NbGe7C8 (P3m1)

This crystal was built from MoSi7C8 (P3m1; itself made from SiC by substitution) by replacing Mo by Nb, then replacing Si by Ge.

VASP relaxed the cell in r2SCAN, with PBE PAW potentials (C, Ge_d, Nb_sv), a 520 eV cutoff, Gaussian smearing of 0.1 eV. A copy was also relaxed with PBEsol (VASP) and the machine-learned potential PET-OMat-S.

Computing times, on virtual CPUs of a shared Intel Xeon server
Method | k-points | One run
r2SCAN (VASP) | 12×12×2 | not given
PBEsol (VASP) | 12×12×2 | not given
revTPSS (VASP) | 12×12×2 | not given
OFR2 (VASP) | 12×12×2 | not given
HSE06 (VASP) | 12×12×2 | not given
PET-OMat-S | n/a | under 1 s on 1 CPU
PBEsol+DMFT (w2dynamics) | 12×12×2 | 21 min on 8 CPUs
One run is the wall time to compute the 16-atom cell from scratch, at fixed geometry with those k-points, plus any analysis of its bands, orbitals and charges, which differs between methods. HSE06 (VASP) takes its exact exchange from every second k-point along each axis. DMFT's k-points and times are for primitive cells, which can have fewer atoms, and one run covers its bands and all the iterations of its loop.

The formation energy's elemental references include diamond-cubic C. Optical values are for the mean permittivity over polarisations, from direct transitions, broadened by 0.1 eV or more, and lack excitons, local fields and phonons. They have a k-mesh of their own (16×16×4), which can leave them a few per cent off. In tests on transparent crystals, the index at 589 nm was typically 11% too high in PBEsol and 6% too high in r2SCAN. In tests on known crystals, the index and extinction at 193 nm were typically 0.1 off, and at times 0.6.

The crystal is trigonal (P3m1). Its primitive cell in POSCAR format:
NbGe7C8
1.0
3.2431 0 0
-1.6215 2.8086 0
0 0 21.5182
C Ge Nb
8 7 1
Direct
0.6667 0.3333 0.3429
0 0 0.2197
0 0 0.8507
0.3333 0.6667 0.5879
0.6667 0.3333 0.9747
0.3333 0.6667 0.0972
0.6667 0.3333 0.7107
0 0 0.4654
0.6667 0.3333 0.8817
0.6667 0.3333 0.6185
0.3333 0.6667 0.0048
0 0 0.3731
0.6667 0.3333 0.2502
0.3333 0.6667 0.4957
0 0 0.1274
0 0 0.7513

Formation energy (eV/atom): r2SCAN gives 0.319, PBEsol gives 0.379, PET-OMat-S gives 0.382
Volume per atom (Å³): r2SCAN gives 12.25, PBEsol gives 12.16, PET-OMat-S gives 12.51
Reflectance at 589 nm (%): r2SCAN gives 27.3, PBEsol gives 30.3
Refractive index at 589 nm: r2SCAN gives 3.18, PBEsol gives 3.41
Extinction coefficient at 193 nm: r2SCAN gives 2.34, PBEsol gives 2.83

It has no band gap in r2SCAN, and the states at the Fermi level are mainly Nb d. It has none in HSE06 either. The tight-binding model GFN1-xTB has no result, as it failed a test of convergence. Dynamical mean-field theory (PBEsol+DMFT in w2dynamics; U = 3 eV and J = 0.48 eV on Nb d) describes the paramagnet at 600 K. Such results depend on U and J. The paramagnet is a Fermi liquid. It has a mass enhancement of 1.1 and no large unscreened d moment.

At 0 K, PET-OMat-S finds no imaginary vibration in a supercell of 64 atoms. In r2SCAN it is unstable against its elements.